Crystal record: Nb9Co4Si (I4/mcm)

The starting structure is that of Nb9Co4Ge (I4/mcm), with Ge replaced by Si.

VASP relaxed the atoms and the lattice in PBE, with PBE PAW potentials (Si, Co, Nb_pv), a 520 eV cutoff, Gaussian smearing of 0.1 eV and 6×6×6 k-points along the computed cell's own vectors. The spins are collinear and spin–orbit coupling is left out, so no moment has an orbital part. An atom's moment is the part within a sphere round it, so the atoms' moments needn't add up to the cell's.

Computing times, on virtual CPUs of a shared Intel Xeon server
Method | k-points | Work | Runs | Total CPU time
PBE (VASP) | 6×6×6 | 1 cell of 28 atoms, relaxed | 4 | 16 h
A total includes any relaxation, mostly from another method's geometry, and further runs for band edges, spin states, other properties or references, whose cells and meshes can differ.

The PBE formation energy is against the pure elements, each relaxed by the same method, and has no fitted corrections. In a test on known compounds, such values lay typically 0.05 eV per atom from measured enthalpies, and over 0.18 in one case of ten. It doesn't show whether the crystal is stable against other compounds.

The crystal is tetragonal (I4/mcm). Its 28-atom cell in extended XYZ format, in Å:
28
Lattice="0 0 -5.0321 6.5849 -6.5849 -2.5161 -6.5849 -6.5849 2.5161" pbc="T T T"
Si 0 0 -3.774
Si 0 0 -1.258
Co -1.752 -8.337 -2.516
Co 1.752 -8.337 -5.032
Co 3.292 -3.292 -3.774
Co -1.752 -4.833 0
Co 1.752 -4.833 -2.516
Co 3.292 -3.292 -1.258
Co -3.292 -3.292 1.258
Co -3.292 -3.292 -1.258
Nb -2.708 -5.67 -2.516
Nb -4.44 -5.465 0
Nb 4.44 -5.465 -2.516
Nb 1.12 -11.024 -5.032
Nb -1.12 -2.145 0
Nb -0.915 -9.293 0
Nb -4.44 -7.705 -2.516
Nb -1.12 -11.024 -2.516
Nb -0.915 -3.877 -2.516
Nb 2.708 -7.5 -2.516
Nb 4.44 -7.705 -5.032
Nb 2.708 -5.67 -5.032
Nb 0.915 -3.877 -5.032
Nb 0 -6.585 -3.774
Nb 0.915 -9.293 -2.516
Nb 0 -6.585 -1.258
Nb 1.12 -2.145 -2.516
Nb -2.708 -7.5 0

Spin moments in μB, in the same order of atoms:
PBE: 0.00 0.00 0.00 0.00 0.00 0.00 0.00 0.00 0.00 0.00 0.00 0.00 0.00 0.00 0.00 0.00 0.00 0.00 0.00 0.00 0.00 0.00 0.00 0.00 0.00 0.00 0.00 0.00

Property | Method and value
Net spin moment of the 28-atom cell | PBE gives 0.00 μB
Formation energy | PBE gives −0.219 eV/atom
Volume | PBE gives 15.59 Å³ per atom

In PBE the state given has no atom with a moment of 0.1 μB or more, and no gap or one of under 0.1 eV. Its spins started with sizes of 2.5 μB on Co. The crystal was first relaxed from a start with parallel spins, and two other patterns of signs were then tried at that geometry. Both ended with much the same moments as the first. An order that wasn't tried may lie lower. The relaxation kept the symmetry of the atoms and their starting spins. Any distortions of under 0.02 Å were then averaged out.